Computed properties of Cd4Zn2S3Se3 (P-3m1)

The starting structure is that of CdS (Fm-3m), with 1/2 of the S replaced by Se and 1/3 of the Cd replaced by Zn in one ordered arrangement.

The geometry is from r2SCAN (VASP, 450 eV cutoff) under symmetry constraints. Values from PBE (VASP) and the machine-learned potential MACE-MPA-0 follow a separate relaxation.

Computing times, on virtual CPUs of a shared server
Method | k-points | One run
r2SCAN (VASP) | 9×9×2 | not given
r2SCAN (GPAW) | 9×9×2 | 4.9 min on 8 CPUs
PBE (VASP) | 9×9×2 | not given
MACE-MPA-0 | n/a | under 1 s on 1 CPU
One run is the wall time to compute the 12-atom cell from scratch, at fixed geometry with those k-points, plus any analysis of its bands, orbitals and charges, which differs between methods.

A machine-learned potential finds that this structure, once disturbed, distorts and gains at least 109 meV per atom. The density of states is a broadened average over interpolated bands, and can be 20% or more from the value at the Fermi level itself. The orbitals' densities at the program's own Fermi level add up to more than the r2SCAN density of states. Two such values in three are over 10% too low, and some by half. The formation energy's elemental references include the S8 molecule.

data_Cd4Zn2S3Se3
_symmetry_space_group_name_H-M 'P-3m1'
_symmetry_Int_Tables_number 164
_cell_length_a 3.841
_cell_length_b 3.841
_cell_length_c 19.032
_cell_angle_alpha 90
_cell_angle_beta 90
_cell_angle_gamma 120
loop_
_atom_site_label
_atom_site_fract_x
_atom_site_fract_y
_atom_site_fract_z
S1 0.6667 0.3333 0.3542
S2 0 0 0.5
Zn1 0.3333 0.6667 0.426
Se1 0.3333 0.6667 0.1797
Se2 0 0 0
Cd1 0 0 0.2699
Cd2 0.6667 0.3333 0.0901

Property | Method and value
Formation energy (eV/atom) | r2SCAN gives −0.616, PBE gives −0.441, MACE-MPA-0 gives −0.454
Volume per atom (Å³) | r2SCAN gives 20.26, PBE gives 20.77, MACE-MPA-0 gives 20.79
Density of states within 0.4 eV of E_F (states/eV per atom) | r2SCAN gives 0.08, PBE gives 0.15

It has no band gap in r2SCAN.

At 0 K, MACE-MPA-0 finds it unstable, with imaginary vibration at the zone centre (down to 106i cm⁻¹).